Crystal record: In5Ga3Bi8 (C2/m)

This crystal was modelled from In5Ga3Sb8 (C2/m; itself made from InSb by substitution) by replacing Sb by P, then replacing P by Bi.

How was it computed?
We optimised the atoms and lattice with plane-wave r2SCAN in our DFT code, keeping the symmetry. We then ran r2SCAN+SOC (our DFT code) on the result. For comparison we relaxed it with the hybrid HSE06 (our DFT code) and PBEsol (our DFT code).

Computing times, on virtual CPUs of a shared AMD EPYC server
Method | k-points | One run
r2SCAN (our DFT code) | 5×5×5 | 2.5 min on 2 CPUs
PBEsol (our DFT code) | 5×5×5 | 96 s on 2 CPUs
r2SCAN+SOC (our DFT code) | 5×5×5 | 2.4 min on 8 CPUs
HSE06 (our DFT code) | 5×5×5 | 2.6 min on 16 CPUs
HSE12 (our DFT code) | 5×5×5 | 2.4 min on 16 CPUs
HSE06 (VASP) | 3×3×3 | not given
One run is the wall time to compute the 16-atom cell from scratch, at fixed geometry with those k-points, plus any analysis of its bands, orbitals and charges, which differs between methods.

HSE06 tends to make a metal's bands too wide and its moments too large, so a GGA is often nearer to measurement. The density of states is a broadened average over interpolated bands, and can be 20% or more from the value at the Fermi level itself.

What does the calculation predict?
Formation energy (eV/atom): r2SCAN gives 0.081, HSE06 gives 0.093, PBEsol gives 0.077
Volume per atom (Å³): r2SCAN gives 28.93, HSE06 gives 28.76, PBEsol gives 28.14
Bulk modulus (GPa): PBEsol gives 51
Density of states within 0.4 eV of E_F (states/eV per atom): r2SCAN gives 0.58, HSE06 gives 0.52, PBEsol gives 0.54, r2SCAN+SOC gives 0.50
Shear modulus (GPa): PBEsol gives 13
Debye temperature from elasticity (K): PBEsol gives 135
Highest phonon at Γ (cm⁻¹): PBEsol gives 138

It has no band gap in r2SCAN. It has none in HSE06 or HSE12 either.

What is known of its stability?
At 0 K, PBEsol finds a vibration that is very soft or unstable. In r2SCAN it is unstable against its elements.

Where are the atoms?
The crystal is monoclinic, C2/m (No. 12), with a = 15.402 Å, b = 8.595 Å, c = 7.396 Å, β = 109.0°. Its sites are Ga 2a (0, 0, 0), 4h (0, 0.250, 1/2); In 4e (1/4, 1/4, 0), 2b (0, 1/2, 0), 4i (0.2524, 0, 0.518); Bi 8j (0.1176, 0.239, 0.251), 4i (0.3809, 0, 0.268), 4i (0.1127, 0, 0.747).